Relaxed structures: NbMoSn2S8

One point defect at a time was put into NbMoSn2S8: S vacancy (next to 1 Nb and 2 Sn); Mo-on-Sn antisite (site 1 of 2); Nb-on-Sn antisite (site 2 of 2). The perfect cell has 24 atoms. Its lattice was held, and the atoms relaxed.

A neutral S vacancy (next to 1 Nb and 2 Sn) in NbMoSn2S8 (Pmm2), 24-atom cell, relaxed in r2SCAN+rVV10:
23
Lattice="6.8572 0 0 -3.4286 0 -6.1575 0 12.0689 0" pbc="T T T"
S -1.807 10.874 -5.709
S 1.807 10.874 -5.709
Mo -1.717 5.798 -5.188
Mo 1.717 5.798 -5.188
S 3.429 7.335 -4.387
S 0 7.357 -4.369
Nb 0 11.742 -4.361
S 0 4.338 -4.286
S 3.429 4.314 -4.301
S -1.603 1.547 -4.152
S 1.603 1.547 -4.152
Nb 3.429 11.738 -3.996
S 3.429 10.102 -2.606
S 0 10.811 -2.42
Sn 3.429 5.849 -2.218
Sn 0 5.865 -2.202
S 3.429 1.348 -1.942
S 1.717 7.283 -0.92
S 5.141 7.283 -0.92
S 1.712 4.221 -0.846
S 5.146 4.221 -0.846
Sn 1.454 1.47 -0.494
Sn 5.403 1.47 -0.494

A neutral S vacancy (next to 1 Nb and 2 Sn) in NbMoSn2S8 (Pmm2), 24-atom cell, relaxed in rVV10:
23
Lattice="6.9951 0 0 -3.4975 0 -6.3885 0 11.8281 0" pbc="T T T"
S -1.81 10.46 -5.691
S 1.81 10.46 -5.691
Mo -1.756 5.799 -5.517
Mo 1.756 5.799 -5.517
S 3.498 7.313 -4.666
S 0 4.3 -4.617
S 3.498 4.272 -4.631
S 0 7.339 -4.643
S -1.631 1.487 -4.278
S 1.631 1.487 -4.278
Nb 0 11.441 -4.35
Nb 3.498 11.455 -4.045
S 3.498 9.871 -2.552
Sn 3.498 5.741 -2.356
Sn 0 5.794 -2.356
S 0 10.636 -2.303
S 3.498 1.393 -2.084
S 1.751 7.29 -0.997
S 5.244 7.29 -0.997
S 1.733 4.162 -0.914
S 5.262 4.162 -0.914
Sn 1.508 1.187 -0.499
Sn 5.488 1.187 -0.499

A neutral Mo-on-Sn antisite (site 1 of 2) in NbMoSn2S8 (Pmm2), 24-atom cell, relaxed in r2SCAN+rVV10:
{"group": "Amm2", "cell": {"a": 12.069, "b": 6.857, "c": 12.315}, "sites": [["Mo", "2a", 0, 0, 0.3404], ["Mo", "2b", 0.5, 0, 0.1681], ["Mo", "2b", 0.5, 0, 0.668], ["Nb", "4d", 0, 0.241, 0.5785], ["S", "4c", 0.1211, 0, 0.1708], ["S", "4c", 0.1295, 0, 0.6575], ["S", "4c", 0.3713, 0, 0.3177], ["S", "4c", 0.3714, 0, 0.8181], ["S", "8f", 0.128, 0.2316, 0.4193], ["S", "8f", 0.3746, 0.2499, 0.0983], ["Sn", "2a", 0, 0, 0.8339], ["Sn", "4e", 0.5, 0.2493, 0.4172]]}

A neutral Mo-on-Sn antisite (site 1 of 2) in NbMoSn2S8 (Pmm2), 24-atom cell, relaxed in rVV10:
{"group": "Amm2", "cell": {"a": 11.828, "b": 6.995, "c": 12.777}, "sites": [["Mo", "2a", 0, 0, 0.343], ["Mo", "2b", 0.5, 0, 0.1719], ["Mo", "2b", 0.5, 0, 0.6723], ["Nb", "4d", 0, 0.2384, 0.5757], ["S", "4c", 0.1221, 0, 0.1708], ["S", "4c", 0.134, 0, 0.6488], ["S", "4c", 0.3663, 0, 0.8155], ["S", "4c", 0.3665, 0, 0.3142], ["S", "8f", 0.132, 0.2279, 0.4207], ["S", "8f", 0.3716, 0.2498, 0.1032], ["Sn", "2a", 0, 0, 0.8306], ["Sn", "4e", 0.5, 0.2494, 0.4183]]}

A neutral Nb-on-Sn antisite (site 2 of 2) in NbMoSn2S8 (Pmm2), 24-atom cell, relaxed in r2SCAN+rVV10:
{"group": "Amm2", "cell": {"a": 12.069, "b": 6.857, "c": 12.315}, "sites": [["Mo", "4e", 0.5, 0.239, 0.9189], ["Nb", "2a", 0, 0, 0.3339], ["Nb", "2a", 0, 0, 0.834], ["Nb", "2b", 0.5, 0, 0.1591], ["S", "4c", 0.1311, 0, 0.678], ["S", "4c", 0.1311, 0, 0.1783], ["S", "4c", 0.3735, 0, 0.846], ["S", "4c", 0.38, 0, 0.3359], ["S", "8f", 0.1293, 0.25, 0.4064], ["S", "8f", 0.3725, 0.2386, 0.0731], ["Sn", "2b", 0.5, 0, 0.6695], ["Sn", "4d", 0, 0.2495, 0.0856]]}

A neutral Nb-on-Sn antisite (site 2 of 2) in NbMoSn2S8 (Pmm2), 24-atom cell, relaxed in rVV10:
{"group": "Amm2", "cell": {"a": 11.828, "b": 6.995, "c": 12.777}, "sites": [["Mo", "4e", 0.5, 0.2371, 0.9212], ["Nb", "2a", 0, 0, 0.3318], ["Nb", "2a", 0, 0, 0.8317], ["Nb", "2b", 0.5, 0, 0.1559], ["S", "4c", 0.1356, 0, 0.1824], ["S", "4c", 0.1359, 0, 0.6817], ["S", "4c", 0.3698, 0, 0.8505], ["S", "4c", 0.3785, 0, 0.3359], ["S", "8f", 0.1325, 0.2498, 0.4022], ["S", "8f", 0.3683, 0.2338, 0.0714], ["Sn", "2b", 0.5, 0, 0.6704], ["Sn", "4d", 0, 0.2494, 0.0861]]}
